Relaxed structures: Ta4Al2CN

The C and N atoms of Ta4Al2CN were arranged in different patterns on the sites that they share. All patterns used one cell of 24 atoms with 6 of these sites, and the atoms and the lattice relaxed.

Ta4Al2CN (P-3m1), relaxed in PBEsol (VASP):
{"group": "P-3m1", "cell": {"a": 3.014, "c": 14.106}, "sites": [["Al", "2d", "1/3", "2/3", 0.249], ["C", "1a", 0, 0, 0], ["N", "1b", 0, 0, 0.5], ["Ta", "2d", "1/3", "2/3", 0.5946], ["Ta", "2d", "1/3", "2/3", 0.91]]}

Ta4Al2CN (P312), relaxed in PBEsol (VASP):
{"group": "P312", "cell": {"a": 5.268, "c": 13.91}, "sites": [["Al", "6l", 0.0008, 0.3326, 0.2501], ["C", "1a", 0, 0, 0], ["C", "1b", 0, 0, 0.5], ["C", "1c", "1/3", "2/3", 0], ["N", "1d", "1/3", "2/3", 0.5], ["N", "1e", "2/3", "1/3", 0], ["N", "1f", "2/3", "1/3", 0.5], ["Ta", "6l", 0.3337, 0.0004, 0.9094], ["Ta", "6l", 0.3338, 0, 0.5908]]}

Ta4Al2CN (P-31m), relaxed in PBEsol (VASP):
{"group": "P-31m", "cell": {"a": 5.269, "c": 13.908}, "sites": [["Al", "6k", 0, 0.3334, 0.2501], ["C", "1b", 0, 0, 0.5], ["C", "2c", "1/3", "2/3", 0], ["N", "1a", 0, 0, 0], ["N", "2d", "1/3", "2/3", 0.5], ["Ta", "6k", 0, 0.3329, 0.9094], ["Ta", "6k", 0, 0.3338, 0.5907]]}
